Relaxed structures: KRhTe2

In KRhTe2, every K atom was replaced by Na, Rb or Cs. Each began in the structure of KRhTe2, and the atoms and the lattice relaxed within its symmetry.

KRhTe2 (R-3m), relaxed in PBEsol (VASP):
{"group": "R-3m", "cell": {"a": 4.085, "c": 22.745}, "sites": [["K", "3a", 0, 0, 0], ["Rh", "3b", 0, 0, 0.5], ["Te", "6c", 0, 0, 0.222]]}

KRhTe2 (R-3m), relaxed in LAK (VASP):
{"group": "R-3m", "cell": {"a": 4.189, "c": 23.33}, "sites": [["K", "3a", 0, 0, 0], ["Rh", "3b", 0, 0, 0.5], ["Te", "6c", 0, 0, 0.2233]]}

KRhTe2 (R-3m), relaxed in TM (VASP):
{"group": "R-3m", "cell": {"a": 4.081, "c": 22.843}, "sites": [["K", "3a", 0, 0, 0], ["Rh", "3b", 0, 0, 0.5], ["Te", "6c", 0, 0, 0.2226]]}

KRhTe2 (R-3m), relaxed in LDA (SIESTA):
{"group": "R-3m", "cell": {"a": 4.08, "c": 22.229}, "sites": [["K", "3a", 0, 0, 0], ["Rh", "3b", 0, 0, 0.5], ["Te", "6c", 0, 0, 0.2241]]}

NaRhTe2 (R-3m), relaxed in PBEsol (VASP):
{"group": "R-3m", "cell": {"a": 4.016, "c": 21.404}, "sites": [["Na", "3a", 0, 0, 0], ["Rh", "3b", 0, 0, 0.5], ["Te", "6c", 0, 0, 0.2275]]}

NaRhTe2 (R-3m), relaxed in LAK (VASP):
{"group": "R-3m", "cell": {"a": 4.11, "c": 21.81}, "sites": [["Na", "3a", 0, 0, 0], ["Rh", "3b", 0, 0, 0.5], ["Te", "6c", 0, 0, 0.2294]]}

NaRhTe2 (R-3m), relaxed in TM (VASP):
{"group": "R-3m", "cell": {"a": 4.009, "c": 21.205}, "sites": [["Na", "3a", 0, 0, 0], ["Rh", "3b", 0, 0, 0.5], ["Te", "6c", 0, 0, 0.2292]]}

NaRhTe2 (R-3m), relaxed in LDA (SIESTA):
{"group": "R-3m", "cell": {"a": 4.011, "c": 20.988}, "sites": [["Na", "3a", 0, 0, 0], ["Rh", "3b", 0, 0, 0.5], ["Te", "6c", 0, 0, 0.2298]]}

RbRhTe2 (R-3m), relaxed in PBEsol (VASP):
{"group": "R-3m", "cell": {"a": 4.11, "c": 23.42}, "sites": [["Rb", "3a", 0, 0, 0], ["Rh", "3b", 0, 0, 0.5], ["Te", "6c", 0, 0, 0.2197]]}

RbRhTe2 (R-3m), relaxed in LAK (VASP):
{"group": "R-3m", "cell": {"a": 4.217, "c": 24.171}, "sites": [["Rb", "3a", 0, 0, 0], ["Rh", "3b", 0, 0, 0.5], ["Te", "6c", 0, 0, 0.2206]]}

RbRhTe2 (R-3m), relaxed in TM (VASP):
{"group": "R-3m", "cell": {"a": 4.106, "c": 23.665}, "sites": [["Rb", "3a", 0, 0, 0], ["Rh", "3b", 0, 0, 0.5], ["Te", "6c", 0, 0, 0.22]]}

RbRhTe2 (R-3m), relaxed in LDA (SIESTA):
{"group": "R-3m", "cell": {"a": 4.105, "c": 23.003}, "sites": [["Rb", "3a", 0, 0, 0], ["Rh", "3b", 0, 0, 0.5], ["Te", "6c", 0, 0, 0.2215]]}

CsRhTe2 (R-3m), relaxed in PBEsol (VASP):
{"group": "R-3m", "cell": {"a": 4.143, "c": 24.09}, "sites": [["Cs", "3a", 0, 0, 0], ["Rh", "3b", 0, 0, 0.5], ["Te", "6c", 0, 0, 0.2174]]}

CsRhTe2 (R-3m), relaxed in LAK (VASP):
{"group": "R-3m", "cell": {"a": 4.25, "c": 25.239}, "sites": [["Cs", "3a", 0, 0, 0], ["Rh", "3b", 0, 0, 0.5], ["Te", "6c", 0, 0, 0.2176]]}

CsRhTe2 (R-3m), relaxed in TM (VASP):
{"group": "R-3m", "cell": {"a": 4.136, "c": 24.505}, "sites": [["Cs", "3a", 0, 0, 0], ["Rh", "3b", 0, 0, 0.5], ["Te", "6c", 0, 0, 0.2174]]}

CsRhTe2 (R-3m), relaxed in LDA (SIESTA):
{"group": "R-3m", "cell": {"a": 4.137, "c": 23.701}, "sites": [["Cs", "3a", 0, 0, 0], ["Rh", "3b", 0, 0, 0.5], ["Te", "6c", 0, 0, 0.2191]]}

RbRhTe2 (R-3m), held on the lattice of KRhTe2, relaxed in r2SCAN (VASP):
{"group": "R-3m", "cell": {"a": 4.107, "c": 23.146}, "sites": [["Rb", "3a", 0, 0, 0], ["Rh", "3b", 0, 0, 0.5], ["Te", "6c", 0, 0, 0.2216]]}

RbRhTe2 (R-3m), held on the lattice of KRhTe2, relaxed in PBEsol (VASP):
{"group": "R-3m", "cell": {"a": 4.085, "c": 22.745}, "sites": [["Rb", "3a", 0, 0, 0], ["Rh", "3b", 0, 0, 0.5], ["Te", "6c", 0, 0, 0.221]]}

RbRhTe2 (R-3m), held on the lattice of KRhTe2, relaxed in LAK (VASP):
{"group": "R-3m", "cell": {"a": 4.189, "c": 23.33}, "sites": [["Rb", "3a", 0, 0, 0], ["Rh", "3b", 0, 0, 0.5], ["Te", "6c", 0, 0, 0.2219]]}

RbRhTe2 (R-3m), held on the lattice of KRhTe2, relaxed in TM (VASP):
{"group": "R-3m", "cell": {"a": 4.082, "c": 22.844}, "sites": [["Rb", "3a", 0, 0, 0], ["Rh", "3b", 0, 0, 0.5], ["Te", "6c", 0, 0, 0.2214]]}

RbRhTe2 (R-3m), held on the lattice of KRhTe2, relaxed in LDA (SIESTA):
{"group": "R-3m", "cell": {"a": 4.079, "c": 22.235}, "sites": [["Rb", "3a", 0, 0, 0], ["Rh", "3b", 0, 0, 0.5], ["Te", "6c", 0, 0, 0.223]]}
